Computed properties of Ag6Cu3AlIn2 (C2/m)

This crystal was modelled from Ni2CuAl (P4/mmm) by replacing Ni by Ag, then replacing 66.7% of the Al by In in an ordered pattern.

The geometry is from r2SCAN (our DFT code, 500 eV cutoff) under symmetry constraints. Values from PBEsol (our DFT code) and the machine-learned potential MACE-MPA-0 follow a separate relaxation.

Computing times, on virtual CPUs of a shared AMD EPYC server
Method | k-points | One run
r2SCAN (our DFT code) | 6×6×5 | 2 min on 1 CPU
r2SCAN (GPAW) | 6×6×5 | not given
PBEsol (our DFT code) | 6×6×5 | 76 s on 1 CPU
HSE06 (our DFT code) | 6×6×5 | 2.5 min on 8 CPUs
MACE-MPA-0 | n/a | under 1 s on 1 CPU
One run is the wall time to compute the 12-atom cell from scratch, at fixed geometry with those k-points, plus any analysis of its bands, orbitals and charges, which differs between methods.

The density of states is a broadened average over interpolated bands, and can be 20% or more from the value at the Fermi level itself.

The crystal is monoclinic (C2/m). Its primitive cell in fractional coordinates:
a, b, c = 5.733, 5.733, 6.932 Å; α, β, γ = 89.1°, 89.1°, 59.34°
In 0.4932 0.4932 0.0123
In 0.8401 0.8401 0.321
Al 0.1667 0.1667 0.6667
Ag 0.6667 0.1667 0.6667
Ag 0.9947 0.4903 0.9891
Ag 0.3386 0.8431 0.3442
Ag 0.4903 0.9947 0.9891
Ag 0.8431 0.3386 0.3442
Ag 0.1667 0.6667 0.6667
Cu 0.0029 0.0029 0.9852
Cu 0.3304 0.3304 0.3481
Cu 0.6667 0.6667 0.6667

At 0 K, PBEsol finds no imaginary vibration at the zone centre. In r2SCAN it is unstable against its elements.

Method | Formation energy (eV/atom) | Volume per atom (Å³) | Bulk modulus (GPa) | Density of states within 0.4 eV of E_F (states/eV per atom)
r2SCAN | 0.024 | 16.33 | n/a | 0.29
PBEsol | −0.009 | 15.92 | 117 | 0.30
MACE-MPA-0 | 0.014 | 16.89 | 84 | n/a

It has no band gap in r2SCAN. It has none in HSE06 either.